Triclinic PdAgSn6 from first principles

PdAgSn6 was modelled from PdNiSn6 (P-1) by replacing Ni by Ag.

The geometry is from PBEsol (420 eV cutoff) under symmetry constraints. Values from the hybrid HSE06 and the machine-learned potential PET-OMat-S follow a separate relaxation.

Computing times, on virtual CPUs of a shared AMD EPYC server
Method | k-points | One run
PBEsol | 8×8×7 | 2.2 min on 2 CPUs
HSE06 | 7×7×6 | 3 min on 8 CPUs
PET-OMat-S | n/a | under 1 s on 1 CPU
One run is the wall time to compute the 8-atom cell from scratch, at fixed geometry with those k-points, plus any analysis of its bands, orbitals and charges, which differs between methods.

The cell's proportions changed by 81% as it relaxed. HSE06 tends to make a metal's bands too wide and its moments too large, so a GGA is often nearer to measurement. The density of states is a broadened average over interpolated bands, and can be 20% or more from the value at the Fermi level itself.

Property | Method and value
Formation energy (eV/atom) | PBEsol gives −0.127, HSE06 gives −0.063, PET-OMat-S gives −0.102
Volume per atom (Å³) | PBEsol gives 23.89, HSE06 gives 24.54, PET-OMat-S gives 25.44
Bulk modulus (GPa) | PET-OMat-S gives 55
Density of states at E_F (states/eV per atom) | PBEsol gives 0.43, HSE06 gives 0.36
Highest phonon at Γ (cm⁻¹) | PBEsol gives 181, PET-OMat-S gives 166

It has no band gap in PBEsol, and the states at the Fermi level are mainly Sn p. It has none in HSE06 either. r2SCAN in a DFT program has no result, as its relaxation didn't settle in 14 steps.

At 0 K, PBEsol finds no imaginary vibration at the zone centre.

data_PdAgSn6
_symmetry_space_group_name_H-M 'P-1'
_symmetry_Int_Tables_number 2
_cell_length_a 4.438
_cell_length_b 6.52
_cell_length_c 6.859
_cell_angle_alpha 97.62
_cell_angle_beta 90.93
_cell_angle_gamma 103.43
loop_
_atom_site_label
_atom_site_fract_x
_atom_site_fract_y
_atom_site_fract_z
Ag1 0 0 0
Pd1 0.5 0.5 0.5
Sn1 0.2609 0.0821 0.3862
Sn2 0.4879 0.7299 0.1514
Sn3 0.0688 0.5957 0.7526